Relaxed structures: GeSi3

A uniaxial stress strained GeSi3 along [001]. Positive strain is tensile. Indices refer to the conventional cell of the ordered crystal (Cmcm). On the cubic axes of the simpler crystal in which Si and Ge aren't told apart, [001] is of the type <110>. The atoms and the rest of the lattice relaxed, so that the only stress is the imposed one.

GeSi3 (Cmcm), +1.5% uniaxial strain along [001], relaxed in r2SCAN (VASP):
{"group": "Cmcm", "cell": {"a": 7.76, "b": 10.918, "c": 3.942}, "sites": [["Ge", "4c", 0, 0.3118, 0.75], ["Si", "4c", 0, 0.1852, 0.25], ["Si", "8g", 0.2473, 0.0607, 0.25]]}

GeSi3 (Cmcm), +1.5% uniaxial strain along [001], relaxed in PBEsol (GPAW):
{"group": "Cmcm", "cell": {"a": 7.769, "b": 10.923, "c": 3.948}, "sites": [["Ge", "4c", 0, 0.3117, 0.75], ["Si", "4c", 0, 0.1849, 0.25], ["Si", "8g", 0.247, 0.0605, 0.25]]}

GeSi3 (Cmcm), +3% uniaxial strain along [001], relaxed in r2SCAN (VASP):
{"group": "Cmcm", "cell": {"a": 7.756, "b": 10.86, "c": 4.0}, "sites": [["Ge", "4c", 0, 0.311, 0.75], ["Si", "4c", 0, 0.1854, 0.25], ["Si", "8g", 0.2474, 0.0603, 0.25]]}

GeSi3 (Cmcm), +3% uniaxial strain along [001], relaxed in PBEsol (GPAW):
{"group": "Cmcm", "cell": {"a": 7.764, "b": 10.86, "c": 4.006}, "sites": [["Ge", "4c", 0, 0.3111, 0.75], ["Si", "4c", 0, 0.1853, 0.25], ["Si", "8g", 0.2471, 0.06, 0.25]]}

GeSi3 (Cmcm), +4.5% uniaxial strain along [001], relaxed in r2SCAN (VASP):
{"group": "Cmcm", "cell": {"a": 7.752, "b": 10.8, "c": 4.059}, "sites": [["Ge", "4c", 0, 0.3105, 0.75], ["Si", "4c", 0, 0.1857, 0.25], ["Si", "8g", 0.2475, 0.0598, 0.25]]}

GeSi3 (Cmcm), +4.5% uniaxial strain along [001], relaxed in PBEsol (GPAW):
{"group": "Cmcm", "cell": {"a": 7.758, "b": 10.788, "c": 4.064}, "sites": [["Ge", "4c", 0, 0.3104, 0.75], ["Si", "4c", 0, 0.1857, 0.25], ["Si", "8g", 0.2472, 0.0595, 0.25]]}

GeSi3 (Cmcm), +4.5% uniaxial strain along [001], other dimensions held, relaxed in r2SCAN (VASP):
{"group": "Cmcm", "cell": {"a": 7.766, "b": 10.974, "c": 4.059}, "sites": [["Ge", "4c", 0, 0.3107, 0.75], ["Si", "4c", 0, 0.1856, 0.25], ["Si", "8g", 0.2474, 0.06, 0.25]]}

GeSi3 (Cmcm), +4.5% uniaxial strain along [001], other dimensions held, relaxed in PBEsol (GPAW):
{"group": "Cmcm", "cell": {"a": 7.776, "b": 10.985, "c": 4.064}, "sites": [["Ge", "4c", 0, 0.3106, 0.75], ["Si", "4c", 0, 0.1855, 0.25], ["Si", "8g", 0.2471, 0.0597, 0.25]]}
